Relaxed structures: K3SiTe3

One point defect at a time was put into K3SiTe3: Si vacancy; Te vacancy (7-fold site). The perfect cell has 28 atoms. Its lattice was held, and the atoms relaxed.

K3SiTe3 (C2/m), relaxed in HSE06 (our DFT code):
{"group": "C2/m", "cell": {"a": 9.728, "b": 13.841, "c": 8.93, "beta": 117.35}, "sites": [["K", "4e", 0.25, 0.25, 0], ["K", "4h", 0, 0.1591, 0.5], ["K", "4i", 0.2071, 0.5, 0.6762], ["Si", "4i", 0.1067, 0.5, 0.1386], ["Te", "4i", 0.1413, 0, 0.8781], ["Te", "8j", 0.097, 0.352, 0.2961]]}

K3SiTe3 (C2/m), relaxed in LDA (CP2K):
{"group": "C2/m", "cell": {"a": 9.413, "b": 13.3, "c": 8.624, "beta": 116.86}, "sites": [["K", "4e", 0.25, 0.25, 0], ["K", "4h", 0, 0.1551, 0.5], ["K", "4i", 0.2043, 0.5, 0.6731], ["Si", "4i", 0.1086, 0.5, 0.1404], ["Te", "4i", 0.1326, 0, 0.8807], ["Te", "8j", 0.0987, 0.3461, 0.3021]]}

A neutral Si vacancy in K3SiTe3 (C2/m), 28-atom cell, relaxed in HSE06 (our DFT code):
27
Lattice="-9.7281 0 -0.0108 0.7522 -6.9203 7.9326 0.7522 6.9203 7.9326" pbc="T T T"
Si -4.389 0 0.97
Te -1.878 0 0.974
K -8.236 0 2.273
K -2.188 -1.966 4.113
K -2.188 1.966 4.113
K -5.675 0 4.957
Te -8.765 -1.396 5.534
Te -8.765 1.396 5.534
Te -3.112 0 7.035
K -6.286 -3.136 7.682
K -6.286 3.136 7.682
K -1.786 -3.137 7.903
K -1.786 3.137 7.903
Te -5.814 0 9.199
Te -4.395 -4.832 10.067
Si -8.098 0 10.054
Te -4.395 4.832 10.067
Te 0.486 -2.111 10.449
Te 0.486 2.111 10.449
K -2.515 0 10.489
K -6.099 -2.466 11.951
K -6.099 2.466 11.951
Te -2.995 -2.064 13.446
K -0.037 0 13.444
Te -2.995 2.064 13.446
Si -3.787 0 14.633
Te -6.304 0 14.683

A neutral Si vacancy in K3SiTe3 (C2/m), 28-atom cell, relaxed in PBEsol (our DFT code):
27
Lattice="-9.5642 0 -0.0504 0.772 -6.7947 7.8273 0.772 6.7947 7.8273" pbc="T T T"
Te -1.794 0 0.907
Si -4.312 0 0.954
K -8.088 0 2.272
K -2.116 -1.978 3.97
K -2.116 1.978 3.97
K -5.579 0 4.933
Te -8.652 -1.399 5.462
Te -8.652 1.399 5.462
Te -2.963 0 6.923
K -6.331 -3.154 7.636
K -6.331 3.154 7.636
K -1.726 -3.136 7.794
K -1.726 3.136 7.794
Te -5.471 0 8.905
Si -7.774 0 9.907
Te -4.299 -4.71 9.952
Te -4.299 4.71 9.952
Te 0.551 -2.123 10.242
Te 0.551 2.123 10.242
K -2.34 0 10.348
K -5.955 -2.367 11.768
K -5.955 2.367 11.768
Te -2.897 -2.068 13.234
K 0.027 0 13.189
Te -2.897 2.068 13.234
Si -3.682 0 14.418
Te -6.208 0 14.506

A neutral Si vacancy in K3SiTe3 (C2/m), 28-atom cell, relaxed in r2SCAN (our DFT code):
27
Lattice="-9.7003 0 -0.0197 0.7573 -6.8769 7.9247 0.7573 6.8769 7.9247" pbc="T T T"
Si -4.38 0 0.969
Te -1.857 0 0.962
K -8.222 0 2.276
K -2.174 -1.99 4.071
K -2.174 1.99 4.071
K -5.665 0 4.949
Te -8.752 -1.406 5.529
Te -8.752 1.406 5.529
Te -3.092 0 7.021
K -6.333 -3.13 7.7
K -6.333 3.13 7.7
K -1.764 -3.142 7.89
K -1.764 3.142 7.89
Te -5.707 0 9.187
Te -4.386 -4.783 10.061
Si -8 0 10.083
Te -4.386 4.783 10.061
Te 0.509 -2.125 10.398
Te 0.509 2.125 10.398
K -2.457 0 10.481
K -6.081 -2.449 11.946
K -6.081 2.449 11.946
Te -2.975 -2.071 13.424
K -0.01 0 13.402
Te -2.975 2.071 13.424
Si -3.767 0 14.611
Te -6.298 0 14.671

A neutral Si vacancy in K3SiTe3 (C2/m), 28-atom cell, relaxed in LDA (CP2K):
27
Lattice="-9.4128 0 -0.0558 0.7647 -6.6498 7.6988 0.7647 6.6498 7.6988" pbc="T T T"
Si -4.24 0 0.941
Te -1.726 0 0.879
K -7.93 0 2.254
K -2.065 -1.927 3.885
K -2.065 1.927 3.885
K -5.476 0 4.868
Te -3.62 -4.589 5.291
Te -3.62 4.589 5.291
Te -8.508 -1.41 5.373
Te -8.508 1.41 5.373
Te -2.852 0 6.779
K -6.238 -3.099 7.515
K -6.238 3.099 7.515
K -1.673 -3.087 7.649
K -1.673 3.087 7.649
Te -5.372 0 8.752
Si -7.667 0 9.733
Te -4.216 -4.571 9.809
Te -4.216 4.571 9.809
Te 0.532 -2.128 10.077
Te 0.532 2.128 10.077
K -2.298 0 10.168
K -5.883 -2.315 11.594
K -5.883 2.315 11.594
K 0.006 0 12.949
Si -3.622 0 14.173
Te -6.145 0 14.278

A neutral Te vacancy (7-fold site) in K3SiTe3 (C2/m), 28-atom cell, relaxed in HSE06 (our DFT code):
27
Lattice="-9.7281 0 -0.0108 0.7522 -6.9203 7.9326 0.7522 6.9203 7.9326" pbc="T T T"
Te -1.862 0 0.969
Si -4.386 0 1.117
Te -5.134 -2.042 2.364
Te -5.134 2.042 2.364
K -8.267 0 2.581
K -2.004 -2.347 3.795
K -2.004 2.347 3.795
K -5.967 0 5.395
Te -3.797 -4.872 5.596
Te -8.842 -2.039 5.62
Te -8.842 2.039 5.62
Te -3.797 4.872 5.596
Si -0.033 0 6.972
K -1.521 -3.488 7.863
K -6.586 -3.439 7.945
K -6.586 3.439 7.945
K -1.521 3.488 7.863
Si -8.419 0 8.922
Te -5.849 0 8.928
Te 0.553 -2.022 10.267
Te 0.553 2.022 10.267
K -2.502 0 10.47
K -6.163 -2.243 11.944
K -6.163 2.243 11.944
K 0.052 0 13.278
Si -3.799 0 14.779
Te -6.317 0 14.91

A neutral Te vacancy (7-fold site) in K3SiTe3 (C2/m), 28-atom cell, relaxed in PBEsol (our DFT code):
27
Lattice="-9.5642 0 -0.0504 0.772 -6.7947 7.8273 0.772 6.7947 7.8273" pbc="T T T"
Te -1.768 0 0.921
Si -4.297 0 1.086
Te -5.045 -2.045 2.335
Te -5.045 2.045 2.335
K -8.101 0 2.53
K -1.957 -2.258 3.745
K -1.957 2.258 3.745
K -5.823 0 5.302
Te -3.707 -4.745 5.469
Te -8.655 -2.037 5.487
Te -8.655 2.037 5.487
Te -3.707 4.745 5.469
Si -0.015 0 6.869
K -6.445 -3.38 7.812
K -1.497 -3.413 7.762
K -6.445 3.38 7.812
K -1.497 3.413 7.762
Si -8.23 0 8.766
Te -5.653 0 8.786
Te 0.576 -2.026 10.149
Te 0.576 2.026 10.149
K -2.41 0 10.304
K -6.015 -2.172 11.758
K -6.015 2.172 11.758
K 0.092 0 13.078
Si -3.689 0 14.549
Te -6.211 0 14.702

A neutral Te vacancy (7-fold site) in K3SiTe3 (C2/m), 28-atom cell, relaxed in r2SCAN (our DFT code):
27
Lattice="-9.7003 0 -0.0197 0.7573 -6.8769 7.9247 0.7573 6.8769 7.9247" pbc="T T T"
Te -1.838 0 0.97
Si -4.371 0 1.111
Te -5.128 -2.05 2.358
Te -5.128 2.05 2.358
K -8.244 0 2.569
K -2.005 -2.317 3.805
K -2.005 2.317 3.805
K -5.933 0 5.379
Te -3.772 -4.822 5.576
Te -8.802 -2.05 5.595
Te -8.802 2.05 5.595
Te -3.772 4.822 5.576
Si -0.019 0 6.955
K -6.562 -3.417 7.927
K -1.537 -3.445 7.868
K -6.562 3.417 7.927
K -1.537 3.445 7.868
Si -8.386 0 8.908
Te -5.795 0 8.92
Te 0.56 -2.033 10.264
Te 0.56 2.033 10.264
K -2.483 0 10.454
K -6.129 -2.226 11.921
K -6.129 2.226 11.921
K 0.073 0 13.267
Si -3.777 0 14.752
Te -6.305 0 14.88

A neutral Te vacancy (7-fold site) in K3SiTe3 (C2/m), 28-atom cell, relaxed in LDA (CP2K):
27
Lattice="-9.4128 0 -0.0558 0.7647 -6.6498 7.6988 0.7647 6.6498 7.6988" pbc="T T T"
Te -1.708 0 0.9
Si -4.228 0 1.071
K -7.957 0 2.492
K -1.929 -2.167 3.692
K -1.929 2.167 3.692
K -5.719 0 5.202
Te -3.64 -4.611 5.35
Te -3.64 4.611 5.35
Te -8.506 -2.031 5.373
Te -8.506 2.031 5.373
Si -0.018 0 6.747
K -1.49 -3.32 7.641
K -1.49 3.32 7.641
K -6.335 -3.31 7.677
K -6.335 3.31 7.677
Si -8.101 0 8.621
Te -5.527 0 8.629
Te -4.205 -4.611 10.01
Te 0.573 -2.021 10.005
Te 0.573 2.021 10.005
Te -4.205 4.611 10.01
K -2.359 0 10.132
K -5.911 -2.096 11.562
K -5.911 2.096 11.562
K 0.089 0 12.855
Si -3.623 0 14.3
Te -6.138 0 14.456
